Relaxed structures: Ba2LuTaO6

In Ba2LuTaO6, one Ta atom in 4 was replaced by Mo or W. All runs used one cell of 40 atoms, in which the atoms and the lattice relaxed.

Ba2LuTaO6 (Fm-3m), relaxed in r2SCAN:
{"group": "Fm-3m", "cell": {"a": 8.385}, "sites": [["Ba", "8c", 0.25, 0.25, 0.25], ["Lu", "4a", 0, 0, 0], ["O", "24e", 0, 0, 0.2621], ["Ta", "4b", 0, 0, 0.5]]}

Ba2LuTaO6 (Fm-3m), relaxed in HISS:
{"group": "Fm-3m", "cell": {"a": 8.358}, "sites": [["Ba", "8c", 0.25, 0.25, 0.25], ["Lu", "4a", 0, 0, 0], ["O", "24e", 0, 0, 0.2629], ["Ta", "4b", 0, 0, 0.5]]}

Mo substituting for Ta in Ba2LuTaO6 (Fm-3m), 1 in 4, spin-polarized, relaxed in r2SCAN:
{"group": "Pm-3m", "cell": {"a": 8.371}, "sites": [["Ba", "8g", 0.2508, 0.2508, 0.2508], ["Lu", "1a", 0, 0, 0], ["Lu", "3c", 0, 0.5, 0.5], ["Mo", "1b", 0.5, 0.5, 0.5], ["O", "6e", 0, 0, 0.2622], ["O", "6f", 0.2637, 0.5, 0.5], ["O", "12h", 0, 0.2383, 0.5], ["Ta", "3d", 0, 0, 0.5]]}

Mo substituting for Ta in Ba2LuTaO6 (Fm-3m), 1 in 4, spin-polarized, relaxed in PBEsol:
{"group": "Pm-3m", "cell": {"a": 8.327}, "sites": [["Ba", "8g", 0.2509, 0.2509, 0.2509], ["Lu", "1a", 0, 0, 0], ["Lu", "3c", 0, 0.5, 0.5], ["Mo", "1b", 0.5, 0.5, 0.5], ["O", "6e", 0, 0, 0.2615], ["O", "6f", 0.2636, 0.5, 0.5], ["O", "12h", 0, 0.2389, 0.5], ["Ta", "3d", 0, 0, 0.5]]}

W substituting for Ta in Ba2LuTaO6 (Fm-3m), 1 in 4, spin-polarized, relaxed in r2SCAN:
{"group": "Pm-3m", "cell": {"a": 8.373}, "sites": [["Ba", "8g", 0.2503, 0.2503, 0.2503], ["Lu", "1a", 0, 0, 0], ["Lu", "3c", 0, 0.5, 0.5], ["O", "6e", 0, 0, 0.2621], ["O", "6f", 0.2641, 0.5, 0.5], ["O", "12h", 0, 0.2383, 0.5], ["Ta", "3d", 0, 0, 0.5], ["W", "1b", 0.5, 0.5, 0.5]]}

W substituting for Ta in Ba2LuTaO6 (Fm-3m), 1 in 4, spin-polarized, relaxed in PBEsol (doubtful):
{"group": "Pm-3m", "cell": {"a": 8.328}, "sites": [["Ba", "8g", 0.2501, 0.2501, 0.2501], ["Lu", "1a", 0, 0, 0], ["Lu", "3c", 0, 0.5, 0.5], ["O", "6e", 0, 0, 0.2613], ["O", "6f", 0.2644, 0.5, 0.5], ["O", "12h", 0, 0.2391, 0.5], ["Ta", "3d", 0, 0, 0.5], ["W", "1b", 0.5, 0.5, 0.5]]}
